Trigonal LiZn5O3F5 from first principles

This crystal was derived from LiCd5O3F5 (R3m; itself made from LiMn5O3F5 by substitution) by replacing Cd by Zn.

Method
PBEsol: plane-wave DFT (Quantum ESPRESSO), gave the structure
HSE06@PBE: hybrid DFT (GPAW), at the PBEsol geometry
SevenNet-0: machine-learned potential, relaxed for itself

Computing times, on virtual CPUs of a shared server
Method | k-points | One run
PBEsol (Quantum ESPRESSO) | 6×6×6 | 2 min on 6 CPUs
HSE06@PBE (GPAW) | 3×3×3 | not given
SevenNet-0 | n/a | under 1 s on 1 CPU
One run is the wall time to compute the 14-atom cell from scratch, at fixed geometry with those k-points, plus any analysis of its bands, orbitals and charges, which differs between methods.

Structure
The crystal is trigonal (R3m). Its primitive cell in POSCAR format:
LiZn5O3F5
1.0
0 3.524 -4.9255
3.0519 -1.762 -4.9255
-3.0519 -1.762 -4.9255
Li O F Zn
1 3 5 5
Direct
0.756 0.756 0.756
0.1294 0.5979 0.1294
0.5979 0.1294 0.1294
0.1294 0.1294 0.5979
0.625 0.625 0.625
0.6149 0.6149 0.1625
0.6149 0.1625 0.6149
0.1625 0.6149 0.6149
0.1225 0.1225 0.1225
0.981 0.981 0.981
0.3791 0.8916 0.3791
0.8916 0.3791 0.3791
0.3667 0.3667 0.3667
0.3791 0.3791 0.8916

Li has 4 F at 1.94 to 2.02 Å.

Properties
Property | Method and value
Band gap (eV) | PBEsol gives 1.85, HSE06@PBE gives 3.78
Formation energy (eV/atom) | PBEsol gives −1.978, SevenNet-0 gives −1.965
Volume per atom (Å³) | PBEsol gives 11.35, SevenNet-0 gives 11.97
Bulk modulus (GPa) | SevenNet-0 gives 94

In PBEsol the gap is nearly direct; the valence edge is mainly O p and Zn d.

Stability
At 0 K, SevenNet-0 finds no imaginary vibration at the zone centre.